Hexagonal Mg3SeTe2 from first principles

This crystal was built from Cd3SeTe2 (Cmc21; itself made from CdTe by substitution) by replacing Cd by Mg.

PBE: plane-wave DFT (VASP), gave the structure
GLLB-SC: DFT with a model potential (GPAW), at the PBE geometry
SevenNet-l3i5: machine-learned potential, relaxed for itself

Spin-orbit coupling is left out of the properties listed below, though the crystal holds Te.

The crystal is hexagonal (P63mc). Its primitive cell in extended XYZ format, in Å:
12
Lattice="4.4887 0 0 -2.2443 3.8873 0 0 0 21.8714" pbc="T T T"
Se 2.244 2.592 21.001
Se 0 1.296 10.065
Mg 0 1.296 21.68
Mg 2.244 2.592 18.409
Mg 0 1.296 14.571
Mg 2.244 2.592 10.744
Mg 0 1.296 7.474
Mg 2.244 2.592 3.636
Te 0 1.296 17.393
Te 2.244 2.592 13.568
Te 2.244 2.592 6.458
Te 0 1.296 2.632

Band gap (eV): PBE gives 1.88, GLLB-SC gives 3.86
Formation energy (eV/atom): PBE gives −0.984, SevenNet-l3i5 gives −0.988
Volume per atom (Å³): PBE gives 31.80, SevenNet-l3i5 gives 31.82
Mean static permittivity: PBE gives 8.0
Bulk modulus (GPa): PBE gives 37, SevenNet-l3i5 gives 35
Harmonic-mean electron mass (m_e): PBE gives 0.198, GLLB-SC gives 0.243
Harmonic-mean hole mass (m_e): PBE gives 0.62, GLLB-SC gives 0.72
Mean electronic permittivity: PBE gives 5.28

In PBE the gap is direct; the valence edge is mainly Te p; the conduction edge is mainly Mg s, Se s and Te s.

At 0 K, PBE finds no imaginary vibration at the zone centre.

Computing times, on virtual CPUs of a shared server
Method | k-points | One run
PBE (VASP) | 7×7×1 | not given
GLLB-SC (GPAW) | 7×7×1 | 3.7 min on 2 CPUs
SevenNet-l3i5 | n/a | under 1 s on 1 CPU
One run is the wall time to compute the 12-atom cell from scratch, at fixed geometry with those k-points, plus any analysis of its bands, orbitals and charges, which differs between methods.